Crystal record: TiZrSnS6 (Cm)

This crystal was modelled from TiSn2S6 (C2/m; itself made from SnS2 by substitution) by replacing 50% of the Sn by Zr in an ordered pattern.

Method
The geometry is from r2SCAN+D3(BJ) (our DFT code, 500 eV cutoff) under symmetry constraints. Values from the hybrid HSE06+D3(BJ) (our DFT code) follow a separate relaxation.

Computing times, on virtual CPUs of a shared AMD EPYC server
Method | k-points | One run
r2SCAN+D3(BJ) (our DFT code) | 7×7×3 | 78 s on 1 CPU
r2SCAN+rVV10 (VASP) | 7×7×3 | not given
RS-DDH (our DFT code) | 4×4×2 | 62 s on 1 CPU
HSE06+D3(BJ) (our DFT code) | 4×4×2 | 93 s on 1 CPU
One run is the wall time to compute the 9-atom cell from scratch, at fixed geometry with those k-points, plus any analysis of its bands, orbitals and charges, which differs between methods. One run of RS-DDH (our DFT code) leaves out the run for its permittivity. Semilocal runs correct the energies, forces and stresses of HSE06+D3(BJ) (our DFT code) for a coarse k-mesh, and a single run's time leaves them out.

The formation energy's elemental references include the S8 molecule. HSE06+D3(BJ) (our DFT code): In tests on layered crystals, this functional made a layer's own lattice about 1% too small, and put the layers about 3% too close. The HSE06+D3(BJ) k-mesh is coarse, which can put its gap about 0.05 eV off.

Structure
data_TiZrSnS6
_symmetry_space_group_name_H-M 'Cm'
_symmetry_Int_Tables_number 8
_cell_length_a 13.189
_cell_length_b 3.582
_cell_length_c 8.652
_cell_angle_alpha 90
_cell_angle_beta 105.38
_cell_angle_gamma 90
loop_
_atom_site_label
_atom_site_fract_x
_atom_site_fract_y
_atom_site_fract_z
S1 0.1923 0 0.6303
S2 0.4725 0 0.7133
S3 0.8657 0 0.982
S4 0.1249 0 0.0163
S5 0.5307 0 0.2962
S6 0.8127 0 0.3602
Ti1 0.495 0 0.0134
Zr1 0.1733 0 0.3153
Sn1 0.8328 0 0.673

Properties
Property | Method and value
Band gap (eV) | r2SCAN+D3(BJ) gives 0.76, HSE06+D3(BJ) gives 1.05
Formation energy (eV/atom) | r2SCAN+D3(BJ) gives −1.308, HSE06+D3(BJ) gives −1.306
Volume per atom (Å³) | r2SCAN+D3(BJ) gives 21.89, HSE06+D3(BJ) gives 20.62
Bulk modulus (GPa) | HSE06+D3(BJ) gives 45

In r2SCAN+D3(BJ) the gap is indirect; the valence edge is mainly S p; the conduction edge is mainly Ti d and S p. Local-orbital LDA in the program CP2K disagrees on the band gap, giving 0.15 eV. VdW-DF2 in the program VASP disagrees on the volume per atom, giving 24.31 Å³.

Stability
At 0 K, r2SCAN+D3(BJ) finds no imaginary vibration at the zone centre, though rVV10 in our DFT code finds it unstable, with imaginary vibration at the zone centre (down to 61i cm⁻¹).